Crystal record: Cd3Sn5O8 (Fmm2)

The starting structure is that of SnO (P4/nmm), with 3/8 of the Sn replaced by Cd in one ordered arrangement.

Method
VASP relaxed the cell in rev-vdW-DF2, with PBE PAW potentials (O, Cd, Sn_d), a 520 eV cutoff, Gaussian smearing of 0.1 eV.

Computing times, on virtual CPUs of a shared server
Method | k-points | One run
rev-vdW-DF2 (VASP) | 6×6×6 | 4 min on 16 CPUs
LAK (VASP) | 6×6×6 | 6.2 min on 16 CPUs
One run is the wall time to compute the 16-atom cell from scratch, at fixed geometry with those k-points, plus any analysis of its bands, orbitals and charges, which differs between methods.

A machine-learned potential finds that this structure, once disturbed, distorts and gains at least 80 meV per atom. The density of states is a broadened average over interpolated bands, and can be 20% or more from the value at the Fermi level itself.

Properties
Property | rev-vdW-DF2
Formation energy (eV/atom) | −1.211
Volume per atom (Å³) | 17.66
Density of states within 0.4 eV of E_F (states/eV per atom) | 0.15

It has no band gap in rev-vdW-DF2.

Structure
The crystal is orthorhombic (Fmm2). Its primitive cell in extended XYZ format, in Å:
16
Lattice="0 5.5318 4.6016 5.5492 0 4.6016 5.5492 5.5318 0" pbc="T T T"
O 4.137 9.539 4.657
O 6.961 9.539 4.657
O 6.881 6.895 4.525
O 4.137 1.524 4.657
O 6.961 1.524 4.657
O 4.218 6.895 4.525
O 4.218 4.169 4.525
O 6.881 4.169 4.525
Cd 5.549 5.532 8.364
Cd 2.757 5.532 5.624
Cd 8.342 5.532 5.624
Sn 5.549 2.846 5.696
Sn 2.775 2.766 3.519
Sn 8.324 8.298 8.12
Sn 5.549 5.532 3.455
Sn 5.549 8.217 5.696